Crystal record: V6MoMn (Cmmm)

This crystal was derived from Nb6MoMn (I4/mmm) by rearranging the Mn and Mo atoms into a pattern of space group Cmmm, then replacing Nb by V.

We optimised the atoms and lattice with plane-wave r2SCAN in VASP, keeping the symmetry. For comparison we relaxed it with PBEsol (Quantum ESPRESSO) and the machine-learned potential SevenNet-0.

Computing times, on virtual CPUs of a shared Intel Xeon server
Method | k-points | One run
r2SCAN (VASP) | 7×7×12 | not given
r2SCAN (GPAW) | 7×7×12 | 8.7 min on 8 CPUs
PBEsol (Quantum ESPRESSO) | 7×7×12 | not given
SevenNet-0 | n/a | under 1 s on 1 CPU
One run is the wall time to compute the 8-atom cell from scratch, at fixed geometry with those k-points, plus any analysis of its bands, orbitals and charges, which differs between methods.

The properties listed below are for a state with no moment on Mn. The formation energy's elemental references include antiferromagnetic fcc Mn. The density of states is a broadened average over interpolated bands, and can be 20% or more from the value at the Fermi level itself.

The crystal is orthorhombic (Cmmm). Its primitive cell in POSCAR format:
V6MoMn
1.0
-2.0962 -2.0962 5.9814
-2.0962 -2.0962 -5.9814
2.0954 -2.0954 0
Mn Mo V
1 1 6
Direct
0.5 0.5 0
0 0 0
0.2514 0.7486 0
0.7486 0.2514 0
0.3805 0.1352 0.5
0.8648 0.6195 0.5
0.1352 0.3805 0.5
0.6195 0.8648 0.5

Property | r2SCAN | PBEsol | SevenNet-0
Formation energy (eV/atom) | −0.063 | −0.114 | −0.089
Volume per atom (Å³) | 13.14 | 12.82 | 13.40
Density of states within 0.4 eV of E_F (states/eV per atom) | 1.12 | 1.13 | n/a

It has no band gap in r2SCAN, and the states at the Fermi level are mainly V d.

At 0 K, SevenNet-0 finds it unstable against strain.